Relaxed structures: Ga2AsSb

In Ga2AsSb, one Ga atom in 24 (site 8 of 8) was replaced by Be or Cd. All runs used one cell of 48 atoms, in which the atoms and the lattice relaxed.

Ga2AsSb (Cm), relaxed in PBEsol:
{"group": "Cm", "cell": {"a": 13.804, "b": 4.166, "c": 14.436, "beta": 100.17}, "sites": [["As", "2a", 0.0582, 0, 0.838], ["As", "2a", 0.0655, 0, 0.3492], ["As", "2a", 0.3116, 0, 0.7157], ["As", "2a", 0.3119, 0.5, 0.4719], ["Ga", "2a", 0.0032, 0, 0.9905], ["Ga", "2a", 0.0095, 0.5, 0.2609], ["Ga", "2a", 0.2397, 0, 0.8606], ["Ga", "2a", 0.2469, 0, 0.3877], ["Ga", "2a", 0.2555, 0.5, 0.1251], ["Ga", "2a", 0.2579, 0.5, 0.6257], ["Ga", "2a", 0.4934, 0, 0.7538], ["Ga", "2a", 0.4938, 0.5, 0.4939], ["Sb", "2a", 0.0623, 0.5, 0.5942], ["Sb", "2a", 0.0638, 0.5, 0.0943], ["Sb", "2a", 0.3101, 0.5, 0.9601], ["Sb", "2a", 0.3165, 0, 0.2283]]}

Ga2AsSb (Cm), relaxed in r2SCAN:
{"group": "Cm", "cell": {"a": 13.815, "b": 4.179, "c": 14.446, "beta": 100.16}, "sites": [["As", "2a", 0.0581, 0, 0.8381], ["As", "2a", 0.0656, 0, 0.3491], ["As", "2a", 0.3116, 0, 0.7157], ["As", "2a", 0.3119, 0.5, 0.4719], ["Ga", "2a", 0.0031, 0, 0.9908], ["Ga", "2a", 0.0096, 0.5, 0.2608], ["Ga", "2a", 0.2398, 0, 0.861], ["Ga", "2a", 0.247, 0, 0.3875], ["Ga", "2a", 0.2556, 0.5, 0.1254], ["Ga", "2a", 0.258, 0.5, 0.6258], ["Ga", "2a", 0.4935, 0, 0.7539], ["Ga", "2a", 0.4941, 0.5, 0.4942], ["Sb", "2a", 0.0621, 0.5, 0.594], ["Sb", "2a", 0.0638, 0.5, 0.0939], ["Sb", "2a", 0.3097, 0.5, 0.9599], ["Sb", "2a", 0.3165, 0, 0.2279]]}

Ga2AsSb (Cm), relaxed in HSE06:
{"group": "Cm", "cell": {"a": 13.827, "b": 4.184, "c": 14.465, "beta": 100.04}, "sites": [["As", "2a", 0.058, 0, 0.8382], ["As", "2a", 0.0655, 0, 0.3488], ["As", "2a", 0.3115, 0, 0.7157], ["As", "2a", 0.3118, 0.5, 0.4717], ["Ga", "2a", 0.003, 0, 0.9913], ["Ga", "2a", 0.0095, 0.5, 0.2605], ["Ga", "2a", 0.2401, 0, 0.8616], ["Ga", "2a", 0.2472, 0, 0.3873], ["Ga", "2a", 0.2556, 0.5, 0.1256], ["Ga", "2a", 0.2579, 0.5, 0.6258], ["Ga", "2a", 0.4936, 0, 0.7539], ["Ga", "2a", 0.4943, 0.5, 0.4944], ["Sb", "2a", 0.0621, 0.5, 0.5939], ["Sb", "2a", 0.0638, 0.5, 0.0938], ["Sb", "2a", 0.3096, 0.5, 0.9599], ["Sb", "2a", 0.3165, 0, 0.2275]]}

Be substituting for Ga (site 8 of 8) in Ga2AsSb (Cm), 1 in 24, relaxed in PBEsol:
48
Lattice="-6.8652 -6.2087 0.0101 -6.8652 6.2087 0.0101 2.5173 0 -14.1437" pbc="T T T"
Ga -4.352 -2.069 -13.976
Ga 2.411 0 -13.96
Ga -4.352 2.069 -13.976
Sb -8.729 0 -13.562
Sb -1.79 -1.915 -13.472
Sb -1.79 1.915 -13.472
Ga -7.999 -2.105 -12.184
Ga -7.999 2.105 -12.184
Be -1.11 0 -12.123
As 1.142 0 -11.877
As -5.558 -2.071 -11.846
As -5.558 2.071 -11.846
Ga -4.902 -4.181 -10.69
Ga -4.826 0 -10.665
Ga -4.902 4.181 -10.69
As -2.401 0 -10.261
As -9.359 -2.068 -10.125
As -9.359 2.068 -10.125
Ga -1.985 -2.033 -8.898
Ga -8.829 0 -8.852
Ga -1.985 2.033 -8.898
Sb -6.238 -4.135 -8.411
Sb -6.213 0 -8.415
Sb -6.238 4.135 -8.411
Ga -5.541 -2.07 -6.984
Ga -12.411 0 -6.985
Ga -5.541 2.07 -6.984
As -3.091 -2.064 -6.692
As -9.96 0 -6.661
As -3.091 2.064 -6.692
Ga -9.282 -2.079 -5.473
Ga -2.421 0 -5.482
Ga -9.282 2.079 -5.473
As -6.882 -2.067 -4.922
As -0.019 0 -4.939
As -6.882 2.067 -4.922
Ga -6.34 -4.14 -3.674
Ga -6.329 0 -3.66
Ga -6.34 4.14 -3.674
Sb -10.63 -2.089 -3.196
Sb -3.748 0 -3.197
Sb -10.63 2.089 -3.196
Ga -3.206 -2.067 -1.691
Ga -10.066 0 -1.749
Ga -3.206 2.067 -1.691
Sb -7.493 -4.134 -1.308
Sb -7.504 0 -1.304
Sb -7.493 4.134 -1.308

Be substituting for Ga (site 8 of 8) in Ga2AsSb (Cm), 1 in 24, relaxed in r2SCAN:
48
Lattice="-6.8862 -6.2255 0.0075 -6.8863 6.2255 0.0075 2.5195 0 -14.1904" pbc="T T T"
Ga -4.373 -2.075 -14.027
Ga 2.418 0 -14.009
Ga -4.373 2.075 -14.027
Sb -8.757 0 -13.611
Sb -1.804 -1.932 -13.529
Sb -1.804 1.932 -13.529
Ga -8.027 -2.109 -12.226
Be -1.118 0 -12.164
Ga -8.027 2.109 -12.226
As -5.578 -2.077 -11.89
As 1.156 0 -11.917
As -5.578 2.077 -11.89
Ga -4.92 -4.19 -10.725
Ga -4.848 0 -10.701
Ga -4.92 4.19 -10.725
As -2.42 0 -10.285
As -9.391 -2.074 -10.162
As -9.391 2.074 -10.162
Ga -1.991 -2.04 -8.925
Ga -8.859 0 -8.886
Ga -1.991 2.04 -8.925
Sb -6.257 -4.147 -8.438
Sb -6.236 0 -8.442
Sb -6.257 4.147 -8.438
Ga -5.561 -2.076 -7.011
Ga -12.451 0 -7.011
Ga -5.561 2.076 -7.011
As -3.104 -2.07 -6.714
As -9.992 0 -6.689
As -3.104 2.07 -6.714
Ga -9.314 -2.083 -5.494
Ga -2.432 0 -5.499
Ga -9.314 2.083 -5.494
As -0.022 0 -4.956
As -6.908 -2.074 -4.944
As -6.908 2.074 -4.944
Ga -6.363 -4.151 -3.688
Ga -6.353 0 -3.679
Ga -6.363 4.151 -3.688
Sb -10.667 -2.092 -3.209
Sb -3.767 0 -3.21
Sb -10.667 2.092 -3.209
Ga -10.095 0 -1.759
Ga -3.216 -2.073 -1.706
Ga -3.216 2.073 -1.706
Sb -7.52 -4.146 -1.314
Sb -7.528 0 -1.312
Sb -7.52 4.146 -1.314

Be substituting for Ga (site 8 of 8) in Ga2AsSb (Cm), 1 in 24, relaxed in HSE06:
48
Lattice="-6.9036 -6.2193 -0.0051 -6.9036 6.2193 -0.0051 2.4999 0 -14.2523" pbc="T T T"
Ga -4.408 -2.071 -14.1
Ga 2.396 0 -14.067
Ga -4.408 2.071 -14.1
Sb -8.808 0 -13.694
Sb -1.834 -1.92 -13.597
Sb -1.834 1.92 -13.597
Ga -8.068 -2.11 -12.296
Ga -8.068 2.11 -12.296
Be -1.139 0 -12.218
As -5.614 -2.075 -11.957
As 1.132 0 -11.969
As -5.614 2.075 -11.957
Ga -4.952 -4.187 -10.782
Ga -4.876 0 -10.759
Ga -4.952 4.187 -10.782
As -2.44 0 -10.343
As -9.433 -2.073 -10.227
As -9.433 2.073 -10.227
Ga -2.009 -2.036 -8.97
Ga -2.009 2.036 -8.97
Ga -8.893 0 -8.943
Sb -6.289 -4.143 -8.491
Sb -6.267 0 -8.497
Sb -6.289 4.143 -8.491
Ga -5.585 -2.073 -7.053
Ga -12.493 0 -7.065
Ga -5.585 2.073 -7.053
As -3.123 -2.067 -6.753
As -3.123 2.067 -6.753
As -10.03 0 -6.739
Ga -9.349 -2.082 -5.533
Ga -2.449 0 -5.527
Ga -9.349 2.082 -5.533
As -6.935 -2.071 -4.982
As -0.032 0 -4.98
As -6.935 2.071 -4.982
Ga -6.385 -4.147 -3.715
Ga -6.376 0 -3.706
Ga -6.385 4.147 -3.715
Sb -10.703 -2.091 -3.245
Sb -3.785 0 -3.235
Sb -10.703 2.091 -3.245
Ga -10.126 0 -1.784
Ga -3.226 -2.069 -1.717
Ga -3.226 2.069 -1.717
Sb -7.542 -4.141 -1.337
Sb -7.554 0 -1.336
Sb -7.542 4.141 -1.337

Cd substituting for Ga (site 8 of 8) in Ga2AsSb (Cm), 1 in 24, relaxed in PBEsol:
48
Lattice="-6.9328 -6.1942 0.0013 -6.9327 6.1941 0.0013 2.5237 0.0001 -14.3036" pbc="T T T"
Ga -4.507 -2.089 -14.173
Ga -11.353 0 -14.151
Ga -4.507 2.089 -14.173
Sb -1.93 -2.11 -13.829
Sb -8.767 0 -13.752
Sb -1.93 2.111 -13.829
Ga -8.062 -2.099 -12.284
Ga -8.062 2.099 -12.284
Cd -1.105 0 -12.244
As -5.614 -2.074 -11.978
As 1.444 0 -11.979
As -5.614 2.074 -11.978
Ga -4.884 -4.138 -10.768
Ga -4.884 4.138 -10.768
Ga -4.968 0 -10.732
As -9.414 -2.094 -10.217
As -9.414 2.094 -10.217
As -2.593 0 -10.148
Ga -2 -2.039 -8.902
Ga -8.93 0 -8.946
Ga -2 2.039 -8.902
Sb -6.293 -4.142 -8.512
Sb -6.327 0 -8.474
Sb -6.292 4.142 -8.512
Ga -5.606 -2.079 -7.063
Ga -12.53 0 -7.056
Ga -5.606 2.079 -7.063
As -10.074 0 -6.765
As -3.147 -2.078 -6.728
As -3.147 2.078 -6.728
Ga -9.382 -2.052 -5.544
Ga -2.453 0 -5.545
Ga -9.382 2.052 -5.544
As -6.971 -2.071 -5.001
As -0.04 0 -5.005
As -6.971 2.071 -5.001
Ga -6.418 -4.134 -3.725
Ga -6.409 0 -3.748
Ga -6.418 4.134 -3.724
Sb -10.756 -2.04 -3.29
Sb -3.831 0 -3.291
Sb -10.756 2.04 -3.29
Ga -3.249 -2.079 -1.83
Ga -10.128 0 -1.792
Ga -3.249 2.079 -1.83
Sb -7.615 -4.155 -1.361
Sb -7.565 0 -1.363
Sb -7.615 4.155 -1.361

Cd substituting for Ga (site 8 of 8) in Ga2AsSb (Cm), 1 in 24, relaxed in r2SCAN:
48
Lattice="-6.9541 -6.2136 -0.0011 -6.9541 6.2136 -0.001 2.5266 0.0001 -14.3427" pbc="T T T"
Ga -4.523 -2.094 -14.216
Ga -11.392 0 -14.198
Ga -4.523 2.094 -14.216
Sb -1.94 -2.124 -13.871
Sb -1.94 2.124 -13.871
Sb -8.799 0 -13.796
Ga -8.09 -2.103 -12.321
Cd -1.11 0 -12.273
Ga -8.09 2.103 -12.321
As -5.634 -2.081 -12.017
As 1.457 0 -12.012
As -5.634 2.081 -12.017
Ga -4.901 -4.152 -10.8
Ga -4.986 0 -10.764
Ga -4.901 4.152 -10.8
As -9.446 -2.1 -10.249
As -2.611 0 -10.165
As -9.446 2.1 -10.249
Ga -8.958 0 -8.972
Ga -2.009 -2.046 -8.927
Ga -2.009 2.046 -8.927
Sb -6.313 -4.155 -8.536
Sb -6.347 0 -8.499
Sb -6.313 4.155 -8.536
Ga -5.625 -2.084 -7.085
Ga -12.572 0 -7.083
Ga -5.626 2.085 -7.085
As -10.106 0 -6.787
As -3.157 -2.085 -6.748
As -3.157 2.085 -6.748
Ga -9.415 -2.059 -5.561
Ga -2.465 0 -5.559
Ga -9.415 2.059 -5.561
As -6.996 -2.077 -5.019
As -0.043 0 -5.022
As -6.996 2.077 -5.019
Ga -6.432 0 -3.76
Ga -6.44 -4.147 -3.739
Ga -6.44 4.147 -3.739
Sb -10.793 -2.048 -3.301
Sb -3.848 0 -3.298
Sb -10.793 2.048 -3.301
Ga -3.259 -2.085 -1.837
Ga -10.162 0 -1.804
Ga -3.259 2.085 -1.837
Sb -7.641 -4.167 -1.367
Sb -7.595 0 -1.369
Sb -7.641 4.167 -1.367

Cd substituting for Ga (site 8 of 8) in Ga2AsSb (Cm), 1 in 24, relaxed in HSE06:
48
Lattice="-6.9658 -6.2361 -0.0057 -6.9658 6.2361 -0.0056 2.5214 0.0001 -14.3459" pbc="T T T"
Ga -4.533 -2.105 -14.232
Ga -11.42 0 -14.218
Ga -4.533 2.105 -14.232
Sb -1.948 -2.127 -13.867
Sb -1.948 2.127 -13.867
Sb -8.823 0 -13.803
Ga -8.118 -2.106 -12.349
Cd -1.125 0 -12.286
Ga -8.118 2.106 -12.349
As -5.653 -2.088 -12.028
As 1.448 0 -12.016
As -5.653 2.088 -12.028
Ga -4.916 -4.166 -10.812
Ga -5 0 -10.776
Ga -4.916 4.166 -10.811
As -9.467 -2.106 -10.262
As -9.467 2.106 -10.261
As -2.62 0 -10.167
Ga -8.977 0 -8.985
Ga -2.016 -2.056 -8.935
Ga -2.016 2.056 -8.935
Sb -6.328 -4.168 -8.543
Sb -6.363 0 -8.507
Sb -6.328 4.168 -8.543
Ga -5.64 -2.091 -7.095
Ga -12.599 0 -7.099
Ga -5.64 2.091 -7.095
As -10.127 0 -6.793
As -3.166 -2.093 -6.749
As -3.166 2.093 -6.749
Ga -9.437 -2.066 -5.564
Ga -2.476 0 -5.558
Ga -9.437 2.066 -5.564
As -7.011 -2.084 -5.022
As -0.047 0 -5.021
As -7.011 2.084 -5.022
Ga -6.446 0 -3.758
Ga -6.453 -4.162 -3.742
Ga -6.453 4.162 -3.742
Sb -10.815 -2.057 -3.301
Sb -3.856 0 -3.293
Sb -10.815 2.057 -3.301
Ga -3.267 -2.092 -1.834
Ga -10.182 0 -1.811
Ga -3.267 2.092 -1.834
Sb -7.657 -4.182 -1.371
Sb -7.61 0 -1.369
Sb -7.657 4.182 -1.371
